Relaxed structures: IrAl3

Biaxial strain was applied to IrAl3 in the (0001) plane. Positive strain is tensile. The atoms and the rest of the lattice relaxed, so that the only stress is the imposed one.

IrAl3 (P63/mmc), relaxed in RPBE (VASP):
{"group": "P6_3/mmc", "cell": {"a": 4.317, "c": 7.832}, "sites": [["Al", "2b", 0, 0, 0.25], ["Al", "4f", "1/3", "2/3", 0.5791], ["Ir", "2c", "1/3", "2/3", 0.25]]}

IrAl3 (P63/mmc), -1.5% biaxial strain in the (0001) plane, relaxed in r2SCAN (our DFT code):
{"group": "P6_3/mmc", "cell": {"a": 4.206, "c": 7.78}, "sites": [["Al", "2b", 0, 0, 0.25], ["Al", "4f", "1/3", "2/3", 0.5798], ["Ir", "2c", "1/3", "2/3", 0.25]]}

IrAl3 (P63/mmc), -1.5% biaxial strain in the (0001) plane, relaxed in PBEsol (our DFT code):
{"group": "P6_3/mmc", "cell": {"a": 4.204, "c": 7.769}, "sites": [["Al", "2b", 0, 0, 0.25], ["Al", "4f", "1/3", "2/3", 0.5793], ["Ir", "2c", "1/3", "2/3", 0.25]]}

IrAl3 (P63/mmc), -1.5% biaxial strain in the (0001) plane, relaxed in RPBE (VASP):
{"group": "P6_3/mmc", "cell": {"a": 4.253, "c": 7.866}, "sites": [["Al", "2b", 0, 0, 0.25], ["Al", "4f", "1/3", "2/3", 0.5793], ["Ir", "2c", "1/3", "2/3", 0.25]]}

IrAl3 (P63/mmc), -1.5% biaxial strain in the (0001) plane, relaxed in r2SCAN+SOC (our DFT code):
{"group": "P6_3/mmc", "cell": {"a": 4.205, "c": 7.776}, "sites": [["Al", "2b", 0, 0, 0.25], ["Al", "4f", "1/3", "2/3", 0.5799], ["Ir", "2c", "1/3", "2/3", 0.25]]}

IrAl3 (P63/mmc), -3% biaxial strain in the (0001) plane, relaxed in r2SCAN (our DFT code):
{"group": "P6_3/mmc", "cell": {"a": 4.142, "c": 7.818}, "sites": [["Al", "2b", 0, 0, 0.25], ["Al", "4f", "1/3", "2/3", 0.5799], ["Ir", "2c", "1/3", "2/3", 0.25]]}

IrAl3 (P63/mmc), -3% biaxial strain in the (0001) plane, relaxed in PBEsol (our DFT code):
{"group": "P6_3/mmc", "cell": {"a": 4.14, "c": 7.809}, "sites": [["Al", "2b", 0, 0, 0.25], ["Al", "4f", "1/3", "2/3", 0.5794], ["Ir", "2c", "1/3", "2/3", 0.25]]}

IrAl3 (P63/mmc), -3% biaxial strain in the (0001) plane, relaxed in RPBE (VASP):
{"group": "P6_3/mmc", "cell": {"a": 4.188, "c": 7.904}, "sites": [["Al", "2b", 0, 0, 0.25], ["Al", "4f", "1/3", "2/3", 0.5794], ["Ir", "2c", "1/3", "2/3", 0.25]]}

IrAl3 (P63/mmc), -3% biaxial strain in the (0001) plane, relaxed in r2SCAN+SOC (our DFT code):
{"group": "P6_3/mmc", "cell": {"a": 4.141, "c": 7.815}, "sites": [["Al", "2b", 0, 0, 0.25], ["Al", "4f", "1/3", "2/3", 0.5799], ["Ir", "2c", "1/3", "2/3", 0.25]]}

IrAl3 (P63/mmc), -4.5% biaxial strain in the (0001) plane, relaxed in r2SCAN (our DFT code):
{"group": "P6_3/mmc", "cell": {"a": 4.078, "c": 7.861}, "sites": [["Al", "2b", 0, 0, 0.25], ["Al", "4f", "1/3", "2/3", 0.5798], ["Ir", "2c", "1/3", "2/3", 0.25]]}

IrAl3 (P63/mmc), -4.5% biaxial strain in the (0001) plane, relaxed in PBEsol (our DFT code):
{"group": "P6_3/mmc", "cell": {"a": 4.076, "c": 7.854}, "sites": [["Al", "2b", 0, 0, 0.25], ["Al", "4f", "1/3", "2/3", 0.5793], ["Ir", "2c", "1/3", "2/3", 0.25]]}

IrAl3 (P63/mmc), -4.5% biaxial strain in the (0001) plane, relaxed in RPBE (VASP):
{"group": "P6_3/mmc", "cell": {"a": 4.123, "c": 7.948}, "sites": [["Al", "2b", 0, 0, 0.25], ["Al", "4f", "1/3", "2/3", 0.5794], ["Ir", "2c", "1/3", "2/3", 0.25]]}

IrAl3 (P63/mmc), -4.5% biaxial strain in the (0001) plane, relaxed in r2SCAN+SOC (our DFT code):
{"group": "P6_3/mmc", "cell": {"a": 4.077, "c": 7.859}, "sites": [["Al", "2b", 0, 0, 0.25], ["Al", "4f", "1/3", "2/3", 0.5799], ["Ir", "2c", "1/3", "2/3", 0.25]]}

IrAl3 (P63/mmc), -4.5% biaxial strain in the (0001) plane, other dimensions held, relaxed in r2SCAN (our DFT code):
{"group": "P6_3/mmc", "cell": {"a": 4.078, "c": 7.746}, "sites": [["Al", "2b", 0, 0, 0.25], ["Al", "4f", "1/3", "2/3", 0.5797], ["Ir", "2c", "1/3", "2/3", 0.25]]}

IrAl3 (P63/mmc), -4.5% biaxial strain in the (0001) plane, other dimensions held, relaxed in PBEsol (our DFT code):
{"group": "P6_3/mmc", "cell": {"a": 4.076, "c": 7.735}, "sites": [["Al", "2b", 0, 0, 0.25], ["Al", "4f", "1/3", "2/3", 0.5792], ["Ir", "2c", "1/3", "2/3", 0.25]]}

IrAl3 (P63/mmc), -4.5% biaxial strain in the (0001) plane, other dimensions held, relaxed in RPBE (VASP):
{"group": "P6_3/mmc", "cell": {"a": 4.123, "c": 7.833}, "sites": [["Al", "2b", 0, 0, 0.25], ["Al", "4f", "1/3", "2/3", 0.5793], ["Ir", "2c", "1/3", "2/3", 0.25]]}

IrAl3 (P63/mmc), -4.5% biaxial strain in the (0001) plane, other dimensions held, relaxed in r2SCAN+SOC (our DFT code):
{"group": "P6_3/mmc", "cell": {"a": 4.077, "c": 7.742}, "sites": [["Al", "2b", 0, 0, 0.25], ["Al", "4f", "1/3", "2/3", 0.5797], ["Ir", "2c", "1/3", "2/3", 0.25]]}
